Crystal record: V6Rh7Al16 (I4/mmm)

The starting structure is that of Ti6Ir7Al16 (Fm-3m), with Ti replaced by V, and Ir replaced by Rh.

VASP relaxed the atoms and the lattice in PBE, with PBE PAW potentials (Al, V_pv, Rh_pv), a 520 eV cutoff, Gaussian smearing of 0.1 eV and 4×4×4 k-points along the computed cell's own vectors. The spins are collinear and spin–orbit coupling is left out, so no moment has an orbital part. An atom's moment is the part within a sphere round it, so the atoms' moments needn't add up to the cell's. In a test, such moments on V to Ni lay typically 0.2 to 0.4 μB from measured ordered moments. In a test, a search of spin orders like the one below ended with antiparallel spins for three in four known antiferromagnets, and with parallel ones for seven in eight ferromagnets.

Computing times, on virtual CPUs of a shared Intel Xeon server
Method | k-points | Work | Runs | Total CPU time
PBE (VASP) | 4×4×4 | 1 cell of 29 atoms, relaxed | 13 | 51 h
A total includes any relaxation, mostly from another method's geometry, and further runs for band edges, spin states, other properties or references, whose cells and meshes can differ.

The PBE formation energy is against the pure elements, each relaxed by the same method, and has no fitted corrections. In a test on known compounds, such values lay typically 0.05 eV per atom from measured enthalpies, and over 0.18 in one case of ten. It doesn't show whether the crystal is stable against other compounds.

The crystal is tetragonal, I4/mmm (No. 139), with a = 8.467 Å, c = 12.107 Å. These and the sites are of the conventional cell, and the computed one has 29 atoms.

Element | Site | Position | Spin moment in PBE (μB)
Al | 16n | 0, 0.2419, 0.3782 | −0.01
Al | 16n | 0, 0.3038, 0.1511 | −0.01
V | 8h | 0.2067, 0.2067, 0 | 1.55
V | 4e | 0, 0, 0.1988 | −1.83
Rh | 2b | 0, 0, 1/2 | −0.05
Rh | 8f | 1/4, 1/4, 1/4 | 0.02
Rh | 4c | 0, 1/2, 0 | 0.02

Property | Method and value
Net spin moment of the 29-atom cell | PBE gives 2.66 μB
Formation energy | PBE gives −0.562 eV/atom
Volume | PBE gives 14.96 Å³ per atom

In PBE the state given has antiparallel spins that don't cancel, and no gap or one of under 0.1 eV. Its spins started with sizes of 2.5 μB on V. The crystal was first relaxed from a start with parallel spins, and two other patterns of signs were then tried at that geometry. The lower lay 16 meV per atom of V below the first state, so it was relaxed in its turn and is the one given. The first had parallel spins, with a net moment of 3.36 μB for this cell. An order that wasn't tried may lie lower. The relaxation kept the symmetry of the atoms and their starting spins. Any distortions of under 0.02 Å were then averaged out. The crystal started in the space group Fm-3m and ended in I4/mmm. That change may belong to this one state at 0 K, and need not be seen in a sample.